Trigonal HfVI6 from first principles

HfVI6 was modelled from ZrVI6 (P-31m) by replacing Zr by Hf.

How was it computed?
Our DFT code relaxed the cell in r2SCAN+D3(BJ), with our DFT code's soft PAW datasets, plane waves to 500 eV, Gaussian smearing of 0.1 eV. That geometry also served for the hybrid HSE06+D3(BJ) (VASP).

Computing times, on virtual CPUs of a shared AMD EPYC server
Method | k-points | One run
r2SCAN+D3(BJ) (our DFT code) | 7×7×6 | 2.8 min on 2 CPUs
r2SCAN+D3(BJ) (GPAW) | 7×7×6 | not given
r2SCAN (our DFT code) | 7×7×6 | 1.7 min on 2 CPUs
v2-sregTM (VASP) | 7×7×6 | not given
revPBE0 (VASP) | 4×4×3 | not given
HSE06+D3(BJ) (VASP) | 4×4×3 | not given
PBEsol+DMFT (w2dynamics) | 6×6×6 | not given
One run is the wall time to compute the 8-atom cell from scratch, at fixed geometry with those k-points, plus any analysis of its bands, orbitals and charges, which differs between methods. DMFT's k-points and times are for primitive cells, which can have fewer atoms, and one run covers its bands and all the iterations of its loop.

Spin-orbit coupling is left out of the properties listed below, though the crystal holds I. The formation energy's elemental references include the I2 molecule. Bulk HfVI6 was computed with parallel spins. At its relaxed geometry under rVV10, the lower of two antiparallel starts ends about 60 meV per magnetic atom lower, so the moment, gap and stability given are not the ground state's.

Where are the atoms?
The crystal is trigonal (P-31m). Its primitive cell in extended XYZ format, in Å:
8
Lattice="7.2111 0 0 -3.6055 6.245 0 0 0 6.7336" pbc="T T T"
V 0 0 3.367
Hf 0 0 0
I 2.283 0 1.692
I 4.928 0 5.042
I -1.142 1.977 1.692
I -2.464 4.268 5.042
I 2.464 4.268 1.692
I 1.142 1.977 5.042

What does the calculation predict?
Property | r2SCAN+D3(BJ) | HSE06+D3(BJ)
Band gap (eV) | 0.91 | 1.84
Formation energy (eV/atom) | −1.239 | n/a
Spin moment per atom (μB) | 0.38 | 0.37
Volume per atom (Å³) | 37.90 | n/a

In r2SCAN+D3(BJ) the valence edge is mainly V d; the conduction edge is mainly Hf d and V d. Local-orbital LDA in the program SIESTA disagrees on the band gap, giving 0.00 eV. LDA in the program GPAW disagrees on the band gap, giving 0.00 eV. Dynamical mean-field theory (PBEsol+DMFT in w2dynamics; U = 5.8 eV and J = 0.64 eV on V d; a static U of 3 eV on I p) describes the paramagnet at 600 K. Such results depend on U and J, and a gap is typically 0.6 eV off. The paramagnet is an insulator, whose states are 74% V d just below the gap and 33% just above. It has a gap of about 1.4 eV and unscreened d moments of up to 3.0 μB.

What is known of its stability?
At 0 K, r2SCAN+D3(BJ) finds no imaginary vibration at the zone centre.